Crystal record: Hg3Zn2Al (Cmmm)

Hg3Zn2Al was built from Au3Zn2Al (Cmmm) by replacing Au by Cu, then replacing Cu by Hg.

How was it computed?
Structure relaxed by r2SCAN in our DFT code. Relaxed separately: PBEsol (our DFT code) and SOGGA (VASP).

Computing times, on virtual CPUs of a shared AMD EPYC server
Method | k-points | One run
r2SCAN (our DFT code) | 9×9×13 | 94 s on 1 CPU
PBEsol (our DFT code) | 9×9×13 | 57 s on 1 CPU
SOGGA (VASP) | 9×9×13 | not given
r2SCAN (our DFT code, second run) | 9×9×13 | 65 s on 1 CPU
One run is the wall time to compute the 6-atom cell from scratch, at fixed geometry with those k-points, plus any analysis of its bands, orbitals and charges, which differs between methods.

The cell's proportions changed by 35% as it relaxed. A machine-learned potential finds that this structure, once disturbed, distorts and gains at least 65 meV per atom. SOGGA is a GGA for solids, which keeps the gradient expansion to second order. The density of states is a broadened average over interpolated bands, and can be 20% or more from the value at the Fermi level itself.

What does the calculation predict?
Property | Method and value
Formation energy (eV/atom) | r2SCAN gives 0.202, PBEsol gives 0.117, SOGGA gives 0.112
Volume per atom (Å³) | r2SCAN gives 19.81, PBEsol gives 19.13, SOGGA gives 18.70
Density of states at E_F (states/eV per atom) | r2SCAN gives 0.29, PBEsol gives 0.29, SOGGA gives 0.30
Highest phonon at Γ (cm⁻¹) | r2SCAN gives 166, PBEsol gives 175

It has no band gap in r2SCAN. Local-orbital vdW-DF-C09 in the program SIESTA disagrees on the formation energy, giving −0.050 eV/atom. The hybrid HSE06 in our DFT code has no result, as its relaxation didn't settle in 14 steps. The machine-learned potential PET-OMat-S has no result, as it relaxes the crystal to another structure.

What is known of its stability?
At 0 K, r2SCAN finds no imaginary vibration at the zone centre, though PBEsol finds almost no stiffness against one strain. In r2SCAN it is unstable against its elements.

Where are the atoms?
{"space_group": "Cmmm (No. 65)", "abc_angstrom": [5.56, 15.446, 2.768], "angles": [90, 90, 90], "sites": [["Al", "2c", 0, 0.5, 0.5], ["Zn", "4j", 0, 0.1656, 0.5], ["Hg", "2a", 0, 0, 0], ["Hg", "4i", 0, 0.3301, 0]]}